Relaxed structures: Fe2Si

Films of Fe2Si with (11-20) faces were cut to different thicknesses. Each has the bulk's composition, and bare surfaces. The in-plane lattice was held at the bulk's, and all atoms relaxed.

The (11-20) surface of Fe2Si (P-3m1), 3.9 Å film, spin-polarized, relaxed in PBEsol:
12
Lattice="4.7757 0 0 0 6.726 0 0 0 14.9416" pbc="T T F"
Fe 3.582 1.05 6.311
Si 1.194 1.356 6.343
Si 3.582 5.37 6.343
Fe 1.194 5.676 6.311
Fe 0 3.363 6.829
Fe 2.388 3.363 6.829
Fe 0 0 8.113
Fe 2.388 0 8.113
Si 3.582 2.007 8.598
Fe 1.194 2.313 8.631
Fe 3.582 4.413 8.631
Si 1.194 4.719 8.598

The (11-20) surface of Fe2Si (P-3m1), 5.8 Å film, spin-polarized, relaxed in PBEsol:
18
Lattice="4.7757 0 0 0 6.726 0 0 0 16.8833" pbc="T T F"
Si 1.383 1.268 6.384
Si 3.393 5.458 6.384
Fe 3.792 1.046 6.493
Fe 0 3.363 6.457
Fe 0.983 5.68 6.493
Fe 2.388 3.363 6.599
Fe 0 0 8.442
Fe 2.388 0 8.442
Si 3.219 2.235 8.442
Fe 0.777 2.257 8.442
Si 1.557 4.491 8.442
Fe 3.999 4.469 8.442
Fe 2.388 3.363 10.284
Fe 3.792 1.046 10.39
Fe 0 3.363 10.427
Fe 0.983 5.68 10.39
Si 1.383 1.268 10.499
Si 3.393 5.458 10.499

The (11-20) surface of Fe2Si (P-3m1), 7.8 Å film, spin-polarized, relaxed in PBEsol:
24
Lattice="4.7757 0 0 0 6.726 0 0 0 18.8249" pbc="T T F"
Si 1.406 1.253 6.42
Si 3.37 5.473 6.42
Fe 3.819 1.072 6.465
Fe 0 3.363 6.48
Fe 0.957 5.654 6.465
Fe 2.388 3.363 6.631
Fe 0 0 8.355
Fe 2.388 0 8.422
Si 3.237 2.235 8.467
Fe 0.81 2.255 8.469
Si 1.539 4.491 8.467
Fe 3.965 4.471 8.469
Si 1.539 1.128 10.358
Fe 3.965 1.108 10.356
Fe 2.388 3.363 10.403
Fe 0.81 5.618 10.356
Si 3.237 5.598 10.358
Fe 0 3.363 10.47
Fe 2.388 0 12.194
Fe 0 0 12.345
Si 3.37 2.11 12.405
Fe 0.957 2.291 12.36
Fe 3.819 4.435 12.36
Si 1.406 4.616 12.405
